Pb2Sn2Se2STe (Amm2)

This crystal was built from Pb2Sn2S3Te (Amm2; itself made from PbS by substitution) by replacing 66.7% of the S by Se in an ordered pattern.

We optimised the atoms and lattice with plane-wave r2SCAN+rVV10 in our DFT code, keeping the symmetry. We then ran the hybrid HSE06 (our DFT code) on the result. For comparison we relaxed it with rVV10 (our DFT code).

Computing times, on virtual CPUs of a shared AMD EPYC server
Method | k-points | One run
r2SCAN+rVV10 (our DFT code) | 3×6×6 | 60 s on 1 CPU
r2SCAN+rVV10 (VASP) | 3×6×6 | not given
rVV10 (our DFT code) | 3×6×6 | 51 s on 1 CPU
r2SCAN+rVV10+SOC (our DFT code) | 3×6×6 | 68 s on 2 CPUs
TASK (VASP) | 3×6×6 | not given
HSE06 (our DFT code) | 2×4×4 | 69 s on 1 CPU
PBE0-1/3 (our DFT code) | 2×4×4 | 99 s on 1 CPU
One run is the wall time to compute the 8-atom cell from scratch, at fixed geometry with those k-points, plus any analysis of its bands, orbitals and charges, which differs between methods.

Spin-orbit coupling is left out of the properties listed below, though the crystal holds Pb and Te. The formation energy's elemental references include the S8 molecule.

The crystal is orthorhombic, Amm2 (No. 38), with a = 8.687 Å, b = 4.279 Å, c = 12.065 Å. Its sites are S 2b (1/2, 0, 0.3483); Se 4c (0.252, 0, 0.6481); Sn 4c (0.273, 0, 0.8684); Te 2a (0, 0, 0.3765); Pb 2b (1/2, 0, 0.1208), 2a (0, 0, 0.1213).

Property | r2SCAN+rVV10 | HSE06 | rVV10
Band gap (eV) | 0.44 | 0.67 | 0.41
Formation energy (eV/atom) | −0.520 | n/a | −0.477
Volume per atom (Å³) | 28.03 | n/a | 29.64
Harmonic-mean electron mass (m_e) | 0.253 | n/a | n/a
Harmonic-mean hole mass (m_e) | 0.15 | n/a | 0.17

In r2SCAN+rVV10 the gap is indirect; the valence edge is mainly Te p, Sn s and S p; the conduction edge is mainly Pb p and Sn p. PBE0-1/3 typically makes a semiconductor's gap 1.1 eV too wide. The hybrid PBE0-1/3 in our DFT code disagrees on the band gap, giving 1.55 eV. LDA+SOC in the program VASP disagrees on the band gap, giving 0.10 eV.

The polar vibrations of monochalcogenides of Ge, Sn or Pb are sensitive to the pseudopotential, the basis and, with a narrow gap or none, the k-mesh. Under one functional, two programs can differ on them by tens of cm⁻¹, and even on whether the cell is stable, so a difference between methods needn't come from the functional. At 0 K, rVV10 finds it unstable, with imaginary vibration at the zone centre (down to 49i cm⁻¹).